Trigonal Y3GaAlN5 from first principles

Y3GaAlN5 was derived from In3GaAlN5 (R3m; itself made from InN by substitution) by replacing In by Y.

The geometry is from r2SCAN (500 eV cutoff) under symmetry constraints. Values from the hybrid HSE06, PBEsol and the hybrid PBEsol0+SOC follow a separate relaxation.

Computing times, on virtual CPUs of a shared Intel Xeon server
Method | k-points | One run
r2SCAN | 11×11×11 | 3 min on 4 CPUs
PBEsol | 11×11×11 | 4.3 min on 2 CPUs
PBEsol0+SOC | 5×5×5 | 3.6 min on 16 CPUs
HSE06 | 10×10×10 | 2.5 min on 16 CPUs
One run is the wall time to compute the 10-atom cell from scratch, at fixed geometry with those k-points, plus any analysis of its bands, orbitals and charges, which differs between methods. Semilocal runs correct the energies, forces and stresses of PBEsol0+SOC for a coarse k-mesh, and a single run's time leaves them out.

PBEsol0 is a global hybrid on PBEsol.

Property | Method and value
Band gap (eV) | r2SCAN gives 1.85, HSE06 gives 2.54, PBEsol gives 1.46, PBEsol0+SOC gives 3.26
Formation energy (eV/atom) | r2SCAN gives −1.249, HSE06 gives −1.124, PBEsol gives −1.143
Volume per atom (Å³) | r2SCAN gives 15.22, HSE06 gives 15.14, PBEsol gives 15.00, PBEsol0+SOC gives 14.83
Harmonic-mean electron mass (m_e) | r2SCAN gives 0.240, HSE06 gives 0.242
Highest TO phonon at Γ (cm⁻¹) | r2SCAN gives 774, PBEsol gives 753

In r2SCAN the gap is indirect; the valence edge is mainly N p; the conduction edge is mainly N s, Ga s and Y s.

At 0 K, r2SCAN finds no imaginary vibration at the zone centre.

The crystal is trigonal (R3m). Its primitive cell in extended XYZ format, in Å:
10
Lattice="-1.7404 3.0144 0 1.7404 3.0144 0 -1.7404 -1.0048 -14.5018" pbc="T T T"
N -1.74 3.014 -2.222
N 0 4.019 -4.622
N 0 2.01 -7.784
N -1.74 3.014 -10.979
N -1.74 1.005 -14.178
Al 0 4.019 -2.754
Ga -1.74 3.014 -0.273
Y 0 2.01 -5.5
Y -1.74 3.014 -8.695
Y -1.74 1.005 -11.878

Y has 4 N at 2.19 to 2.30 Å; Al has 4 N at 1.87 to 2.08 Å; Ga has 4 N at 1.95 to 2.10 Å.